SnZnS2 (Cm)

The starting structure is that of InSe (C2/m), with Se replaced by S and In replaced by equal parts of Zn and Sn in one ordered arrangement.

How was it computed?
Structure relaxed by PBE+D3(BJ) in the program VASP. Also run on that structure: the hybrid HSE06@PBE (GPAW) and LDA+SOC (GPAW).

Computing times, on virtual CPUs of a shared server
Method | k-points | One run
PBE+D3(BJ) (VASP) | 8×8×7 | not given
LDA+SOC (GPAW) | 8×8×7 | 6.4 min on 2 CPUs
r2SCAN+rVV10 (VASP) | 8×8×7 | not given
HSE06@PBE (GPAW) | 5×5×4 | 3.5 min on 2 CPUs
One run is the wall time to compute the 4-atom cell from scratch, at fixed geometry with those k-points, plus any analysis of its bands, orbitals and charges, which differs between methods.

The HSE06@PBE k-mesh misses a band edge, which was reached by a step of 0.22 eV along the PBE+D3(BJ) bands. The formation energy's elemental references include the S8 molecule.

Where are the atoms?
data_SnZnS2
_symmetry_space_group_name_H-M 'Cm'
_symmetry_Int_Tables_number 8
_cell_length_a 11.027
_cell_length_b 3.852
_cell_length_c 4.221
_cell_angle_alpha 90
_cell_angle_beta 110.07
_cell_angle_gamma 90
loop_
_atom_site_label
_atom_site_fract_x
_atom_site_fract_y
_atom_site_fract_z
S1 0.351 0 0.335
S2 0.6619 0 0.6379
Zn1 0.875 0 0.041
Sn1 0.1121 0 0.986

What is known of its stability?
At 0 K, PBE+D3(BJ) finds no imaginary vibration at the zone centre.

What does the calculation predict?
Property | Method and value
Band gap (eV) | PBE+D3(BJ) gives 1.08, HSE06@PBE gives 1.86, LDA+SOC gives 0.92
Formation energy (eV/atom) | PBE+D3(BJ) gives −0.548
Volume per atom (Å³) | PBE+D3(BJ) gives 21.05
Mean static permittivity | PBE+D3(BJ) gives 20.1
Bulk modulus (GPa) | PBE+D3(BJ) gives 37
Harmonic-mean electron mass (m_e) | PBE+D3(BJ) gives 0.261, LDA+SOC gives 0.248

In PBE+D3(BJ) the gap is indirect; the valence edge is mainly S p.